FeNi5Ga2 (I4/mmm)

This crystal was derived from Fe3Ga (Pm-3m) by replacing 83.3% of the Fe by Ni in an ordered pattern.

Our DFT code relaxed the cell in r2SCAN, with our DFT code's soft PAW datasets, plane waves to 500 eV, Gaussian smearing of 0.1 eV. A copy was also relaxed with the hybrid HSEsol (our DFT code) and PBEsol (our DFT code).

Computing times, on virtual CPUs of a shared AMD EPYC server
Method | k-points | One run
r2SCAN (our DFT code) | 9×9×9 | 98 s on 1 CPU
PBEsol (our DFT code) | 9×9×9 | 66 s on 1 CPU
HSEsol (our DFT code) | 7×7×7 | 60 s on 12 CPUs
PBEsol+DMFT (w2dynamics) | 8×8×8 | not given
One run is the wall time to compute the 8-atom cell from scratch, at fixed geometry with those k-points, plus any analysis of its bands, orbitals and charges, which differs between methods. DMFT's k-points and times are for primitive cells, which can have fewer atoms, and one run covers its bands and all the iterations of its loop.

r2SCAN tends to overstate a metal's moments. HSEsol tends to make a metal's bands too wide and its moments too large, so a GGA is often nearer to measurement. HSEsol is HSE06's screened hybrid on PBEsol in place of PBE. The density of states is a broadened average over interpolated bands, and can be 20% or more from the value at the Fermi level itself. Bulk FeNi5Ga2 was computed with parallel spins. At its relaxed geometry under PBEsol, the lower of two antiparallel starts ends within 15 meV per magnetic atom, so the true order is left open. A review of the runs doubts the density of states, spin moment per atom and volume per atom from HSEsol (our DFT code), as this method may have relaxed the cell to another structure than the given one. A review of the runs doubts the density of states and spin moment per atom from HSEsol (our DFT code), as the run may have ended in a false, metastable or unconverged electronic or spin state.

The crystal is tetragonal (I4/mmm). Its primitive cell in extended XYZ format, in Å:
8
Lattice="3.6245 0 3.4485 0 3.6245 3.4485 -3.6245 0 3.4485" pbc="T T T"
Ni 0 1.812 1.724
Ni 0 1.812 5.173
Ni 1.812 0 1.724
Ni -1.812 0 1.724
Ni -1.812 1.812 3.449
Fe 1.812 1.812 3.449
Ga 0 0 0
Ga 0 0 3.449

Property | Method and value
Formation energy (eV/atom) | r2SCAN gives −0.238, PBEsol gives −0.260
Spin moment per atom (μB) | r2SCAN gives 0.54, HSEsol gives 0.77, PBEsol gives 0.49
Volume per atom (Å³) | r2SCAN gives 11.33, PBEsol gives 11.16
Bulk modulus (GPa) | PBEsol gives 200
Density of states within 0.4 eV of E_F (states/eV per atom) | r2SCAN gives 0.60, HSEsol gives 0.27, PBEsol gives 0.88
Shear modulus (GPa) | PBEsol gives 78

It has no band gap in r2SCAN, and the states at the Fermi level are mainly Ni d and Fe d. It has none in HSEsol either. Local-orbital LDA in the program CP2K has no result, as it didn't converge within the allowed steps. Dynamical mean-field theory (PBEsol+DMFT in w2dynamics; U = 6.6 eV and J = 0.82 eV on Fe d; U = 8.5 eV and J = 0.93 eV on Ni d) describes the paramagnet at 600 K. Such results depend on U and J. The paramagnet is a bad metal, in which d electrons of Fe scatter too strongly to form quasiparticles, so it has no mass enhancement. It has unscreened d moments of up to 2.3 μB.

At 0 K, r2SCAN finds no imaginary vibration at the zone centre.